Relaxed structures: Pd3In

A uniaxial stress strained Pd3In along [001]. Positive strain is tensile. The atoms and the rest of the lattice relaxed, so that the only stress is the imposed one.

Pd3In (I4/mmm), +0.5% uniaxial strain along [001], relaxed in r2SCAN (VASP):
{"group": "I4/mmm", "cell": {"a": 4.08, "c": 15.438}, "sites": [["In", "4e", 0, 0, 0.3751], ["Pd", "4c", 0, 0.5, 0], ["Pd", "4d", 0, 0.5, 0.25], ["Pd", "4e", 0, 0, 0.1261]]}

Pd3In (I4/mmm), +0.5% uniaxial strain along [001], relaxed in PBEsol (Quantum ESPRESSO):
{"group": "I4/mmm", "cell": {"a": 4.042, "c": 15.312}, "sites": [["In", "4e", 0, 0, 0.3752], ["Pd", "4c", 0, 0.5, 0], ["Pd", "4d", 0, 0.5, 0.25], ["Pd", "4e", 0, 0, 0.1261]]}

Pd3In (I4/mmm), +1% uniaxial strain along [001], relaxed in r2SCAN (VASP):
{"group": "I4/mmm", "cell": {"a": 4.071, "c": 15.515}, "sites": [["In", "4e", 0, 0, 0.3752], ["Pd", "4c", 0, 0.5, 0], ["Pd", "4d", 0, 0.5, 0.25], ["Pd", "4e", 0, 0, 0.1262]]}

Pd3In (I4/mmm), +1% uniaxial strain along [001], relaxed in PBEsol (Quantum ESPRESSO):
{"group": "I4/mmm", "cell": {"a": 4.033, "c": 15.388}, "sites": [["In", "4e", 0, 0, 0.3752], ["Pd", "4c", 0, 0.5, 0], ["Pd", "4d", 0, 0.5, 0.25], ["Pd", "4e", 0, 0, 0.1261]]}

Pd3In (I4/mmm), +1.5% uniaxial strain along [001], relaxed in r2SCAN (VASP):
{"group": "I4/mmm", "cell": {"a": 4.063, "c": 15.592}, "sites": [["In", "4e", 0, 0, 0.3752], ["Pd", "4c", 0, 0.5, 0], ["Pd", "4d", 0, 0.5, 0.25], ["Pd", "4e", 0, 0, 0.1263]]}

Pd3In (I4/mmm), +1.5% uniaxial strain along [001], relaxed in PBEsol (Quantum ESPRESSO):
{"group": "I4/mmm", "cell": {"a": 4.024, "c": 15.464}, "sites": [["In", "4e", 0, 0, 0.3753], ["Pd", "4c", 0, 0.5, 0], ["Pd", "4d", 0, 0.5, 0.25], ["Pd", "4e", 0, 0, 0.1262]]}

Pd3In (I4/mmm), +1.5% uniaxial strain along [001], other dimensions held, relaxed in r2SCAN (VASP):
{"group": "I4/mmm", "cell": {"a": 4.089, "c": 15.592}, "sites": [["In", "4e", 0, 0, 0.3752], ["Pd", "4c", 0, 0.5, 0], ["Pd", "4d", 0, 0.5, 0.25], ["Pd", "4e", 0, 0, 0.1262]]}

Pd3In (I4/mmm), +1.5% uniaxial strain along [001], other dimensions held, relaxed in PBEsol (Quantum ESPRESSO):
{"group": "I4/mmm", "cell": {"a": 4.051, "c": 15.464}, "sites": [["In", "4e", 0, 0, 0.3753], ["Pd", "4c", 0, 0.5, 0], ["Pd", "4d", 0, 0.5, 0.25], ["Pd", "4e", 0, 0, 0.1262]]}
